Relaxed structures: Hf4S7Se

Biaxial strain was applied to Hf4S7Se in the (0001) plane. Positive strain is tensile. The atoms and the rest of the lattice relaxed, so that the only stress is the imposed one.

Hf4S7Se (P3m1), relaxed in PBE+D3(BJ) (our DFT code):
{"group": "P3m1", "cell": {"a": 7.238, "c": 5.827}, "sites": [["Hf", "1c", "2/3", "1/3", 0.9991], ["Hf", "3d", 0.1678, 0.3356, 0.0045], ["S", "1b", "1/3", "2/3", 0.2541], ["S", "3d", 0.0006, 0.5003, 0.753], ["S", "3d", 0.3336, 0.1668, 0.2502], ["Se", "1a", 0, 0, 0.7237]]}

Hf4S7Se (P3m1), relaxed in r2SCAN+rVV10 (VASP):
{"group": "P3m1", "cell": {"a": 7.276, "c": 5.93}, "sites": [["Hf", "1c", "2/3", "1/3", 0.9996], ["Hf", "3d", 0.1678, 0.3357, 0.0042], ["S", "1b", "1/3", "2/3", 0.246], ["S", "3d", 0.0006, 0.5003, 0.7611], ["S", "3d", 0.3334, 0.1667, 0.2421], ["Se", "1a", 0, 0, 0.7323]]}

Hf4S7Se (P3m1), -0.75% biaxial strain in the (0001) plane, relaxed in PBE+D3(BJ) (our DFT code):
{"group": "P3m1", "cell": {"a": 7.184, "c": 5.843}, "sites": [["Hf", "1c", "2/3", "1/3", 0.9991], ["Hf", "3d", 0.1677, 0.3355, 0.0045], ["S", "1b", "1/3", "2/3", 0.2554], ["S", "3d", 0.0006, 0.5003, 0.7516], ["S", "3d", 0.3337, 0.1668, 0.2516], ["Se", "1a", 0, 0, 0.7224]]}

Hf4S7Se (P3m1), -0.75% biaxial strain in the (0001) plane, relaxed in r2SCAN+rVV10 (VASP):
{"group": "P3m1", "cell": {"a": 7.222, "c": 5.953}, "sites": [["Hf", "1c", "2/3", "1/3", 0.9995], ["Hf", "3d", 0.1678, 0.3355, 0.0042], ["S", "1b", "1/3", "2/3", 0.2469], ["S", "3d", 0.0006, 0.5003, 0.76], ["S", "3d", 0.3335, 0.1667, 0.2433], ["Se", "1a", 0, 0, 0.7313]]}

Hf4S7Se (P3m1), -1.5% biaxial strain in the (0001) plane, relaxed in PBE+D3(BJ) (our DFT code):
{"group": "P3m1", "cell": {"a": 7.129, "c": 5.858}, "sites": [["Hf", "1c", "2/3", "1/3", 0.9989], ["Hf", "3d", 0.1677, 0.3354, 0.0045], ["S", "1b", "1/3", "2/3", 0.2567], ["S", "3d", 0.0007, 0.5003, 0.7502], ["S", "3d", 0.3338, 0.1669, 0.2531], ["Se", "1a", 0, 0, 0.7212]]}

Hf4S7Se (P3m1), -1.5% biaxial strain in the (0001) plane, relaxed in r2SCAN+rVV10 (VASP):
{"group": "P3m1", "cell": {"a": 7.168, "c": 5.973}, "sites": [["Hf", "1c", "2/3", "1/3", 0.9994], ["Hf", "3d", 0.1677, 0.3354, 0.0042], ["S", "1b", "1/3", "2/3", 0.248], ["S", "3d", 0.0006, 0.5003, 0.7588], ["S", "3d", 0.3335, 0.1668, 0.2445], ["Se", "1a", 0, 0, 0.7303]]}

Hf4S7Se (P3m1), -2.25% biaxial strain in the (0001) plane, relaxed in PBE+D3(BJ) (our DFT code):
{"group": "P3m1", "cell": {"a": 7.075, "c": 5.872}, "sites": [["Hf", "1c", "2/3", "1/3", 0.9988], ["Hf", "3d", 0.1677, 0.3353, 0.0045], ["S", "1b", "1/3", "2/3", 0.258], ["S", "3d", 0.0007, 0.5003, 0.7488], ["S", "3d", 0.3339, 0.1669, 0.2545], ["Se", "1a", 0, 0, 0.7199]]}

Hf4S7Se (P3m1), -2.25% biaxial strain in the (0001) plane, relaxed in r2SCAN+rVV10 (VASP):
{"group": "P3m1", "cell": {"a": 7.113, "c": 5.992}, "sites": [["Hf", "1c", "2/3", "1/3", 0.9993], ["Hf", "3d", 0.1677, 0.3353, 0.0041], ["S", "1b", "1/3", "2/3", 0.2491], ["S", "3d", 0.0006, 0.5003, 0.7576], ["S", "3d", 0.3336, 0.1668, 0.2458], ["Se", "1a", 0, 0, 0.7292]]}

Hf4S7Se (P3m1), -2.25% biaxial strain in the (0001) plane, other dimensions held, relaxed in PBE+D3(BJ) (our DFT code):
{"group": "P3m1", "cell": {"a": 7.075, "c": 5.827}, "sites": [["Hf", "1c", "2/3", "1/3", 0.9986], ["Hf", "3d", 0.1677, 0.3354, 0.0045], ["S", "1b", "1/3", "2/3", 0.2599], ["S", "3d", 0.0008, 0.5004, 0.747], ["S", "3d", 0.334, 0.167, 0.2562], ["Se", "1a", 0, 0, 0.7184]]}

Hf4S7Se (P3m1), -2.25% biaxial strain in the (0001) plane, other dimensions held, relaxed in r2SCAN+rVV10 (VASP):
{"group": "P3m1", "cell": {"a": 7.113, "c": 5.933}, "sites": [["Hf", "1c", "2/3", "1/3", 0.999], ["Hf", "3d", 0.1677, 0.3354, 0.0043], ["S", "1b", "1/3", "2/3", 0.2515], ["S", "3d", 0.0007, 0.5003, 0.7553], ["S", "3d", 0.3337, 0.1669, 0.2479], ["Se", "1a", 0, 0, 0.7272]]}
